Trigonal In4Al4PAs7 from first principles

The starting structure is that of InAs (F-43m), with 1/8 of the As replaced by P and 1/2 of the In replaced by Al in one ordered arrangement.

The geometry is from r2SCAN (our DFT code, 500 eV cutoff) under symmetry constraints. Values from the hybrid HSE06 (our DFT code) and PBEsol (our DFT code) follow a separate relaxation.

Computing times, on virtual CPUs of a shared AMD EPYC server
Method | k-points | One run
r2SCAN (our DFT code) | 7×7×7 | 3.6 min on 2 CPUs
PBEsol (our DFT code) | 7×7×7 | 3.2 min on 1 CPU
r2SCAN+rVV10 (VASP) | 7×7×7 | not given
rMGGAC (VASP) | 7×7×7 | not given
HSE06 (our DFT code) | 4×4×4 | 2 min on 6 CPUs
HISS+SOC (our DFT code) | 4×4×4 | 10 min on 16 CPUs
One run is the wall time to compute the 16-atom cell from scratch, at fixed geometry with those k-points, plus any analysis of its bands, orbitals and charges, which differs between methods. Semilocal runs correct the energies, forces and stresses of HSE06 (our DFT code) and HISS+SOC (our DFT code) for a coarse k-mesh, and a single run's time leaves them out.

The formation energy's elemental references include orthorhombic P. The HSE06 k-mesh is coarse, which can put its gap about 0.1 eV off. A review of the runs doubts the band gap from rMGGAC (VASP), as the run may have ended in a false, metastable or unconverged electronic or spin state.

data_In4Al4PAs7
_symmetry_space_group_name_H-M 'R3m'
_symmetry_Int_Tables_number 160
_cell_length_a 4.146
_cell_length_b 4.146
_cell_length_c 81.377
_cell_angle_alpha 90
_cell_angle_beta 90
_cell_angle_gamma 120
loop_
_atom_site_label
_atom_site_fract_x
_atom_site_fract_y
_atom_site_fract_z
Al1 0 0 0.6564
Al2 0 0 0.9059
Al3 0 0 0.1577
Al4 0 0 0.0294
P1 0 0 0.8769
As1 0 0 0.9991
As2 0 0 0.6263
As3 0 0 0.2484
As4 0 0 0.5002
As5 0 0 0.1276
As6 0 0 0.7499
As7 0 0 0.372
In1 0 0 0.2809
In2 0 0 0.5327
In3 0 0 0.7822
In4 0 0 0.4045

At 0 K, r2SCAN finds no imaginary vibration at the zone centre.

Method | Band gap (eV) | Formation energy (eV/atom) | Volume per atom (Å³) | Harmonic-mean electron mass (m_e)
r2SCAN | 1.02 | −0.491 | 25.24 | 0.083
HSE06 | 1.31 | −0.473 | 25.27 | 0.087
PBEsol | 0.49 | −0.302 | 25.06 | 0.050

In r2SCAN the gap is direct; the valence edge is mainly As p; the conduction edge is mainly In s, As s and Al s. rMGGAC in the program VASP disagrees on the band gap, giving 1.76 eV. The hybrid HISS+SOC in our DFT code disagrees on the band gap, giving 1.67 eV.